Computed properties of SnGe3Si10 (R3m)

The starting structure is that of Si (Fd-3m), with 1/14 of the Si replaced by Sn and 3/14 of the Si replaced by Ge in one ordered arrangement.

How was it computed?
r2SCAN: meta-GGA DFT (VASP), gave the structure
PET-MAD-S 1.6: machine-learned potential, relaxed for itself

Computing times, on virtual CPUs of a shared Intel Xeon server
Method | k-points | One run
r2SCAN (VASP) | 9×9×9 | 3.8 min on 12 CPUs
HSE06 (VASP) | 8×8×8 | 4.7 h on 16 CPUs
PET-MAD-S 1.6 | n/a | under 1 s on 1 CPU
One run is the wall time to compute the 14-atom cell from scratch, at fixed geometry with those k-points, plus any analysis of its bands, orbitals and charges, which differs between methods. HSE06 (VASP) takes its exact exchange from every second k-point along each axis.

The density of states is a broadened average over interpolated bands, and can be 20% or more from the value at the Fermi level itself.

What does the calculation predict?
Property | r2SCAN | PET-MAD-S 1.6
Formation energy (eV/atom) | 0.056 | 0.047
Volume per atom (Å³) | 21.52 | 21.60
Bulk modulus (GPa) | n/a | 79
Density of states within 0.4 eV of E_F (states/eV per atom) | 0.08 | n/a

It has no band gap in r2SCAN.

What is known of its stability?
At 0 K, PET-MAD-S 1.6 finds no imaginary vibration in a supercell of 56 atoms. In r2SCAN it is unstable against its elements.

Where are the atoms?
Trigonal, R3m (No. 160, hexagonal axes), with a = 3.927 Å, c = 67.697 Å
Si 3a (0, 0, 0.0348), 3a (0, 0, 0.7473), 3a (0, 0, 0.0695), 3a (0, 0, 0.4614), 3a (0, 0, 0.8956), 3a (0, 0, 0.2178), 3a (0, 0, 0.6082), 3a (0, 0, 0.9304), 3a (0, 0, 0.3207), 3a (0, 0, 0.6430)
Ge 3a (0, 0, 0.3563), 3a (0, 0, 0.7829), 3a (0, 0, 0.1827)
Sn 3a (0, 0, 0.4995)